Relaxed structures: In3PAsSb

Biaxial strain was applied to In3PAsSb in the (001) plane. Positive strain is tensile. Indices refer to the conventional cell of the ordered crystal (Pm). The atoms and the rest of the lattice relaxed, so that the only stress is the imposed one.

In3PAsSb (Pm), relaxed in LDA (SIESTA):
{"group": "Pm", "cell": {"a": 7.508, "b": 4.323, "c": 10.598, "beta": 90.07}, "sites": [["As", "1a", 0.007, 0, 0.7584], ["As", "1a", 0.3279, 0, 0.4167], ["In", "1a", 0.02, 0, 0.0049], ["In", "1a", 0.3357, 0, 0.6653], ["In", "1a", 0.6524, 0, 0.3362], ["In", "1b", 0.1799, 0.5, 0.323], ["In", "1b", 0.4796, 0.5, 0.9828], ["In", "1b", 0.8288, 0.5, 0.6872], ["P", "1b", 0.1713, 0.5, 0.082], ["P", "1b", 0.4932, 0.5, 0.7428], ["Sb", "1a", 0.6646, 0, 0.076], ["Sb", "1b", 0.8395, 0.5, 0.4247]]}

In3PAsSb (Pm), -2% biaxial strain in the (001) plane, relaxed in r2SCAN (VASP):
{"group": "Pm", "cell": {"a": 7.443, "b": 4.284, "c": 10.849, "beta": 90.06}, "sites": [["As", "1a", 0.0076, 0, 0.7611], ["As", "1a", 0.3264, 0, 0.4182], ["In", "1a", 0.0203, 0, 0.004], ["In", "1a", 0.3349, 0, 0.6633], ["In", "1a", 0.6513, 0, 0.3352], ["In", "1b", 0.1802, 0.5, 0.3203], ["In", "1b", 0.4799, 0.5, 0.9796], ["In", "1b", 0.8296, 0.5, 0.6862], ["P", "1b", 0.1727, 0.5, 0.0829], ["P", "1b", 0.4928, 0.5, 0.7436], ["Sb", "1a", 0.664, 0, 0.0786], ["Sb", "1b", 0.8403, 0.5, 0.4269]]}

In3PAsSb (Pm), -2% biaxial strain in the (001) plane, relaxed in PBEsol (VASP):
{"group": "Pm", "cell": {"a": 7.408, "b": 4.264, "c": 10.806, "beta": 90.07}, "sites": [["As", "1a", 0.0073, 0, 0.7615], ["As", "1a", 0.3258, 0, 0.4185], ["In", "1a", 0.0202, 0, 0.0045], ["In", "1a", 0.3346, 0, 0.6634], ["In", "1a", 0.6514, 0, 0.3355], ["In", "1b", 0.1808, 0.5, 0.3195], ["In", "1b", 0.4801, 0.5, 0.9791], ["In", "1b", 0.8293, 0.5, 0.6861], ["P", "1b", 0.173, 0.5, 0.0827], ["P", "1b", 0.4926, 0.5, 0.7432], ["Sb", "1a", 0.6637, 0, 0.079], ["Sb", "1b", 0.8413, 0.5, 0.427]]}

In3PAsSb (Pm), -2% biaxial strain in the (001) plane, relaxed in LDA (SIESTA):
{"group": "Pm", "cell": {"a": 7.358, "b": 4.237, "c": 10.738, "beta": 90.08}, "sites": [["As", "1a", 0.0076, 0, 0.7611], ["As", "1a", 0.3266, 0, 0.4183], ["In", "1a", 0.0195, 0, 0.004], ["In", "1a", 0.3349, 0, 0.6631], ["In", "1a", 0.6524, 0, 0.335], ["In", "1b", 0.1802, 0.5, 0.3203], ["In", "1b", 0.4798, 0.5, 0.9798], ["In", "1b", 0.8295, 0.5, 0.6858], ["P", "1b", 0.1721, 0.5, 0.0831], ["P", "1b", 0.4928, 0.5, 0.7436], ["Sb", "1a", 0.6636, 0, 0.0787], ["Sb", "1b", 0.841, 0.5, 0.4272]]}

In3PAsSb (Pm), -1% biaxial strain in the (001) plane, relaxed in r2SCAN (VASP):
{"group": "Pm", "cell": {"a": 7.519, "b": 4.328, "c": 10.784, "beta": 90.06}, "sites": [["As", "1a", 0.0072, 0, 0.7599], ["As", "1a", 0.327, 0, 0.4174], ["In", "1a", 0.0205, 0, 0.0044], ["In", "1a", 0.3352, 0, 0.6643], ["In", "1a", 0.6514, 0, 0.3359], ["In", "1b", 0.1802, 0.5, 0.3215], ["In", "1b", 0.4798, 0.5, 0.9811], ["In", "1b", 0.8292, 0.5, 0.6867], ["P", "1b", 0.1723, 0.5, 0.0823], ["P", "1b", 0.493, 0.5, 0.7432], ["Sb", "1a", 0.6644, 0, 0.0774], ["Sb", "1b", 0.8398, 0.5, 0.4257]]}

In3PAsSb (Pm), -1% biaxial strain in the (001) plane, relaxed in PBEsol (VASP):
{"group": "Pm", "cell": {"a": 7.483, "b": 4.308, "c": 10.737, "beta": 90.07}, "sites": [["As", "1a", 0.0071, 0, 0.76], ["As", "1a", 0.3266, 0, 0.4176], ["In", "1a", 0.0206, 0, 0.0047], ["In", "1a", 0.3353, 0, 0.6645], ["In", "1a", 0.6514, 0, 0.336], ["In", "1b", 0.1805, 0.5, 0.321], ["In", "1b", 0.4798, 0.5, 0.9808], ["In", "1b", 0.8288, 0.5, 0.6868], ["P", "1b", 0.1724, 0.5, 0.0823], ["P", "1b", 0.4929, 0.5, 0.743], ["Sb", "1a", 0.6644, 0, 0.0775], ["Sb", "1b", 0.8404, 0.5, 0.4258]]}

In3PAsSb (Pm), -1% biaxial strain in the (001) plane, relaxed in LDA (SIESTA):
{"group": "Pm", "cell": {"a": 7.433, "b": 4.28, "c": 10.667, "beta": 90.07}, "sites": [["As", "1a", 0.0073, 0, 0.7597], ["As", "1a", 0.3272, 0, 0.4175], ["In", "1a", 0.0197, 0, 0.0044], ["In", "1a", 0.3354, 0, 0.6642], ["In", "1a", 0.6523, 0, 0.3356], ["In", "1b", 0.18, 0.5, 0.3217], ["In", "1b", 0.4797, 0.5, 0.9813], ["In", "1b", 0.8292, 0.5, 0.6865], ["P", "1b", 0.1717, 0.5, 0.0825], ["P", "1b", 0.493, 0.5, 0.7432], ["Sb", "1a", 0.6641, 0, 0.0774], ["Sb", "1b", 0.8402, 0.5, 0.4259]]}

In3PAsSb (Pm), +1% biaxial strain in the (001) plane, relaxed in r2SCAN (VASP):
{"group": "Pm", "cell": {"a": 7.671, "b": 4.415, "c": 10.66, "beta": 90.06}, "sites": [["As", "1a", 0.0067, 0, 0.7576], ["As", "1a", 0.3281, 0, 0.4159], ["In", "1a", 0.0207, 0, 0.0052], ["In", "1a", 0.336, 0, 0.6662], ["In", "1a", 0.6514, 0, 0.3372], ["In", "1b", 0.1801, 0.5, 0.3238], ["In", "1b", 0.4795, 0.5, 0.9839], ["In", "1b", 0.8287, 0.5, 0.6879], ["P", "1b", 0.1717, 0.5, 0.0813], ["P", "1b", 0.4934, 0.5, 0.7427], ["Sb", "1a", 0.665, 0, 0.0751], ["Sb", "1b", 0.8387, 0.5, 0.4234]]}

In3PAsSb (Pm), +1% biaxial strain in the (001) plane, relaxed in PBEsol (VASP):
{"group": "Pm", "cell": {"a": 7.635, "b": 4.395, "c": 10.606, "beta": 90.07}, "sites": [["As", "1a", 0.0065, 0, 0.7576], ["As", "1a", 0.3276, 0, 0.4161], ["In", "1a", 0.0211, 0, 0.0055], ["In", "1a", 0.3361, 0, 0.6665], ["In", "1a", 0.6512, 0, 0.3373], ["In", "1b", 0.1802, 0.5, 0.3234], ["In", "1b", 0.4796, 0.5, 0.9837], ["In", "1b", 0.8282, 0.5, 0.688], ["P", "1b", 0.1719, 0.5, 0.0811], ["P", "1b", 0.4934, 0.5, 0.7424], ["Sb", "1a", 0.6653, 0, 0.075], ["Sb", "1b", 0.8389, 0.5, 0.4233]]}

In3PAsSb (Pm), +1% biaxial strain in the (001) plane, relaxed in LDA (SIESTA):
{"group": "Pm", "cell": {"a": 7.583, "b": 4.367, "c": 10.531, "beta": 90.07}, "sites": [["As", "1a", 0.0067, 0, 0.7572], ["As", "1a", 0.3284, 0, 0.4159], ["In", "1a", 0.0202, 0, 0.0053], ["In", "1a", 0.3361, 0, 0.6663], ["In", "1a", 0.6524, 0, 0.3369], ["In", "1b", 0.1798, 0.5, 0.3243], ["In", "1b", 0.4796, 0.5, 0.9843], ["In", "1b", 0.8285, 0.5, 0.6878], ["P", "1b", 0.1711, 0.5, 0.0814], ["P", "1b", 0.4934, 0.5, 0.7425], ["Sb", "1a", 0.665, 0, 0.0748], ["Sb", "1b", 0.8389, 0.5, 0.4234]]}

In3PAsSb (Pm), +2% biaxial strain in the (001) plane, relaxed in r2SCAN (VASP):
{"group": "Pm", "cell": {"a": 7.747, "b": 4.459, "c": 10.6, "beta": 90.06}, "sites": [["As", "1a", 0.0065, 0, 0.7566], ["As", "1a", 0.3286, 0, 0.4152], ["In", "1a", 0.0207, 0, 0.0056], ["In", "1a", 0.3363, 0, 0.667], ["In", "1a", 0.6514, 0, 0.3379], ["In", "1b", 0.1801, 0.5, 0.3248], ["In", "1b", 0.4794, 0.5, 0.9851], ["In", "1b", 0.8285, 0.5, 0.6884], ["P", "1b", 0.1715, 0.5, 0.0808], ["P", "1b", 0.4936, 0.5, 0.7424], ["Sb", "1a", 0.6651, 0, 0.074], ["Sb", "1b", 0.8381, 0.5, 0.4223]]}

In3PAsSb (Pm), +2% biaxial strain in the (001) plane, relaxed in PBEsol (VASP):
{"group": "Pm", "cell": {"a": 7.71, "b": 4.439, "c": 10.544, "beta": 90.07}, "sites": [["As", "1a", 0.0063, 0, 0.7565], ["As", "1a", 0.3282, 0, 0.4154], ["In", "1a", 0.0211, 0, 0.0059], ["In", "1a", 0.3365, 0, 0.6674], ["In", "1a", 0.6513, 0, 0.3379], ["In", "1b", 0.1802, 0.5, 0.3245], ["In", "1b", 0.4795, 0.5, 0.985], ["In", "1b", 0.8279, 0.5, 0.6885], ["P", "1b", 0.1716, 0.5, 0.0806], ["P", "1b", 0.4936, 0.5, 0.7421], ["Sb", "1a", 0.6655, 0, 0.0739], ["Sb", "1b", 0.8384, 0.5, 0.4221]]}

In3PAsSb (Pm), +2% biaxial strain in the (001) plane, relaxed in LDA (SIESTA):
{"group": "Pm", "cell": {"a": 7.658, "b": 4.41, "c": 10.464, "beta": 90.07}, "sites": [["As", "1a", 0.0064, 0, 0.7561], ["As", "1a", 0.3288, 0, 0.4151], ["In", "1a", 0.0203, 0, 0.0059], ["In", "1a", 0.3363, 0, 0.6672], ["In", "1a", 0.6524, 0, 0.3376], ["In", "1b", 0.1797, 0.5, 0.3254], ["In", "1b", 0.4797, 0.5, 0.9857], ["In", "1b", 0.8283, 0.5, 0.6884], ["P", "1b", 0.171, 0.5, 0.0808], ["P", "1b", 0.4936, 0.5, 0.7421], ["Sb", "1a", 0.6653, 0, 0.0736], ["Sb", "1b", 0.8383, 0.5, 0.4222]]}

In3PAsSb (Pm), +2% biaxial strain in the (001) plane, other dimensions held, relaxed in r2SCAN (VASP):
{"group": "Pm", "cell": {"a": 7.747, "b": 4.459, "c": 10.721, "beta": 90.06}, "sites": [["As", "1a", 0.0065, 0, 0.7574], ["As", "1a", 0.3286, 0, 0.4157], ["In", "1a", 0.0207, 0, 0.0049], ["In", "1a", 0.3361, 0, 0.6665], ["In", "1a", 0.6513, 0, 0.3373], ["In", "1b", 0.18, 0.5, 0.3241], ["In", "1b", 0.4798, 0.5, 0.9846], ["In", "1b", 0.8285, 0.5, 0.6875], ["P", "1b", 0.1719, 0.5, 0.0811], ["P", "1b", 0.4936, 0.5, 0.7432], ["Sb", "1a", 0.665, 0, 0.075], ["Sb", "1b", 0.8381, 0.5, 0.4228]]}

In3PAsSb (Pm), +2% biaxial strain in the (001) plane, other dimensions held, relaxed in PBEsol (VASP):
{"group": "Pm", "cell": {"a": 7.71, "b": 4.439, "c": 10.671, "beta": 90.07}, "sites": [["As", "1a", 0.0063, 0, 0.7573], ["As", "1a", 0.3281, 0, 0.4159], ["In", "1a", 0.0209, 0, 0.0053], ["In", "1a", 0.3363, 0, 0.6668], ["In", "1a", 0.6513, 0, 0.3374], ["In", "1b", 0.1801, 0.5, 0.3237], ["In", "1b", 0.4798, 0.5, 0.9844], ["In", "1b", 0.8281, 0.5, 0.6876], ["P", "1b", 0.1719, 0.5, 0.081], ["P", "1b", 0.4936, 0.5, 0.743], ["Sb", "1a", 0.6652, 0, 0.075], ["Sb", "1b", 0.8384, 0.5, 0.4227]]}

In3PAsSb (Pm), +2% biaxial strain in the (001) plane, other dimensions held, relaxed in LDA (SIESTA):
{"group": "Pm", "cell": {"a": 7.658, "b": 4.41, "c": 10.598, "beta": 90.07}, "sites": [["As", "1a", 0.0064, 0, 0.7569], ["As", "1a", 0.3288, 0, 0.4158], ["In", "1a", 0.0201, 0, 0.005], ["In", "1a", 0.3362, 0, 0.6666], ["In", "1a", 0.6522, 0, 0.337], ["In", "1b", 0.1797, 0.5, 0.3245], ["In", "1b", 0.4799, 0.5, 0.9851], ["In", "1b", 0.8284, 0.5, 0.6873], ["P", "1b", 0.1713, 0.5, 0.0813], ["P", "1b", 0.4936, 0.5, 0.7431], ["Sb", "1a", 0.6651, 0, 0.0747], ["Sb", "1b", 0.8383, 0.5, 0.4228]]}
